Sr2B2CrO7 (P-421m)

The starting structure is that of Ca2MgSi2O7 (P-421m), with Mg replaced by Cr, Si replaced by B, and Ca replaced by Sr.

Method
VASP relaxed the atoms and the lattice in PBE+U, with PBE PAW potentials (B, O, Cr_pv, Sr_sv), a 520 eV cutoff, Gaussian smearing of 0.05 eV, U = 3.7 eV on Cr d and 3×3×5 k-points along the computed cell's own vectors. r2SCAN was run once at that geometry, with no U, from the same starting spins. Its potential for Cr has the 3p shell in the core. The spins are collinear and spin–orbit coupling is left out, so no moment has an orbital part. An atom's moment is the part within a sphere round it, so the atoms' moments needn't add up to the cell's. In a test, such moments on V to Ni lay typically 0.2 to 0.4 μB from measured ordered moments. In a test, a search of spin orders like the one below ended with antiparallel spins for three in four known antiferromagnets, and with parallel ones for seven in eight ferromagnets.

Computing times, on virtual CPUs of a shared Intel Xeon server
Method | k-points | Work | Runs | Total CPU time
PBE+U (VASP) | 3×3×5 | 1 cell of 24 atoms, relaxed | 3 | 31 min
r2SCAN (VASP) | 3×3×5 | 1 cell of 24 atoms, fixed geometry | 1 | 22 min
A total includes any relaxation, mostly from another method's geometry, and further runs for band edges, spin states, other properties or references, whose cells and meshes can differ.

The PBE+U formation energy is against the pure elements, each relaxed by the same method but with no U on Cr. It includes the fitted corrections of Wang et al. (2021) that the Materials Project uses: −0.687 eV for each O and −1.999 eV for each Cr. In a test on known compounds, such values lay typically 0.05 eV per atom from measured enthalpies, and over 0.18 in one case of ten. It doesn't show whether the crystal is stable against other compounds.

Structure
The crystal is tetragonal, P-421m (No. 113), with a = 7.528 Å, c = 5.110 Å. These and the sites are of the conventional cell, and the computed one has 24 atoms.

Element | Site | Position | Spin moment in PBE+U (μB) | Spin moment in r2SCAN (μB)
B | 4e | 0.3718, 0.1282, 0.0364 | 0.01 | 0.01
O | 8f | 0.1914, 0.0761, 0.1856 | −0.02 | 0.00
O | 4e | 0.1436, 0.6436, 0.2342 | 0.00 | 0.00
O | 2c | 1/2, 0, 0.1451 | −0.01 | 0.00
Cr | 2a | 0, 0, 0 | 2.02 | 1.90
Sr | 4e | 0.1613, 0.3387, 0.4898 | 0.00 | 0.00

Results
Property | Method and value
Net spin moment of the 24-atom cell | PBE+U gives 4.00 μB, r2SCAN gives 3.99 μB
Formation energy | PBE+U gives −2.852 eV/atom
Volume | PBE+U gives 12.07 Å³ per atom

In PBE+U the state given has parallel spins, and a gap at the computed k-points. Its spins started with sizes of 4 μB on Cr. The crystal was first relaxed from a start with parallel spins, and one other pattern of signs was then tried at that geometry. The first state is the one given. The other had antiparallel spins that cancel, and lay within 1 meV per atom of Cr of it, above or below. So small a difference leaves the true order open. The relaxation kept the symmetry of the atoms and their starting spins. Any distortions of under 0.02 Å were then averaged out.